Relaxed structures: ErSCl

Sheets with different numbers of (001) layers were taken from layered ErSCl, stacked as in the bulk. Each sheet stands free in vacuum, and its atoms and in-plane lattice relaxed.

ErSCl (Pmmn), spin-polarized, relaxed in rVV10:
{"group": "Pmmn", "origin": 2, "cell": {"a": 4.022, "b": 5.348, "c": 7.312}, "sites": [["Cl", "2b", 0.25, 0.75, 0.3995], ["Er", "2a", 0.25, 0.25, 0.839], ["S", "2b", 0.25, 0.75, 0.9035]]}

A sheet of ErSCl (Pmmn), 1 layer, spin-polarized, relaxed in rVV10:
6
Lattice="3.985 0 0 0 5.3539 0 0 0 18.8425" pbc="T T F"
Cl 0 2.677 6.495
Er 1.993 2.677 8.252
S 1.993 0 8.688
S 0 2.677 10.154
Er 0 0 10.59
Cl 1.993 0 12.347

A sheet of ErSCl (Pmmn), 2 layers, spin-polarized, relaxed in rVV10 (doubtful: the run may have ended in a false, metastable or unconverged electronic or spin state):
12
Lattice="4.0349 0 0 0 5.3376 0 0 0 26.1546" pbc="T T F"
Cl 0 2.669 6.509
Er 2.017 2.669 8.247
S 2.017 0 8.715
S 0 2.669 10.125
Er 0 0 10.595
Cl 2.017 0 12.332
Cl 0 2.669 13.822
Er 2.017 2.669 15.559
S 2.017 0 16.029
S 0 2.669 17.44
Er 0 0 17.907
Cl 2.017 0 19.645
